Relaxed structures: LiCu3Al4O8

In LiCu3Al4O8, every Cu atom was replaced by Na or Ag. Each began in the structure of LiCu3Al4O8, and the atoms and the lattice relaxed within its symmetry.

Na3LiAl4O8 (C2), held on the lattice of LiCu3Al4O8, relaxed in PBEsol (VASP):
{"group": "C2", "cell": {"a": 7.45, "b": 7.562, "c": 6.394, "beta": 90.1}, "sites": [["Al", "2a", 0, 0.8178, 0], ["Al", "2b", 0, 0.1864, 0.5], ["Al", "4c", 0.1856, 0.4991, 0.2486], ["Li", "2a", 0, 0.1766, 0], ["Na", "2b", 0, 0.8095, 0.5], ["Na", "4c", 0.1914, 0.4968, 0.7571], ["O", "4c", 0.0441, 0.6799, 0.2098], ["O", "4c", 0.045, 0.3113, 0.2729], ["O", "4c", 0.169, 0.9728, 0.958], ["O", "4c", 0.1835, 0.045, 0.534]]}
